Relaxed structures: NbPCl

Hydrostatic pressure was applied to NbPCl. The atoms and the lattice relaxed at each pressure.

NbPCl (P-6m2), at 1.5 GPa, relaxed in PBE+D3(BJ) (GPAW):
{"group": "P-6m2", "cell": {"a": 3.233, "c": 23.725}, "sites": [["Cl", "2g", 0, 0, 0.3148], ["Cl", "2i", "2/3", "1/3", 0.0715], ["Nb", "1c", "1/3", "2/3", 0], ["Nb", "1f", "2/3", "1/3", 0.5], ["Nb", "2h", "1/3", "2/3", 0.2424], ["P", "2g", 0, 0, 0.177], ["P", "2h", "1/3", "2/3", 0.4293]]}

NbPCl (P-6m2), at 3 GPa, relaxed in PBE+D3(BJ) (GPAW):
{"group": "P-6m2", "cell": {"a": 3.214, "c": 23.476}, "sites": [["Cl", "2g", 0, 0, 0.3158], ["Cl", "2i", "2/3", "1/3", 0.0722], ["Nb", "1c", "1/3", "2/3", 0], ["Nb", "1f", "2/3", "1/3", 0.5], ["Nb", "2h", "1/3", "2/3", 0.2426], ["P", "2g", 0, 0, 0.1763], ["P", "2h", "1/3", "2/3", 0.4283]]}

NbPCl (P-6m2), at 6 GPa, relaxed in PBE+D3(BJ) (GPAW):
{"group": "P-6m2", "cell": {"a": 3.181, "c": 23.093}, "sites": [["Cl", "2g", 0, 0, 0.3173], ["Cl", "2i", "2/3", "1/3", 0.0733], ["Nb", "1c", "1/3", "2/3", 0], ["Nb", "1f", "2/3", "1/3", 0.5], ["Nb", "2h", "1/3", "2/3", 0.243], ["P", "2g", 0, 0, 0.1752], ["P", "2h", "1/3", "2/3", 0.4268]]}
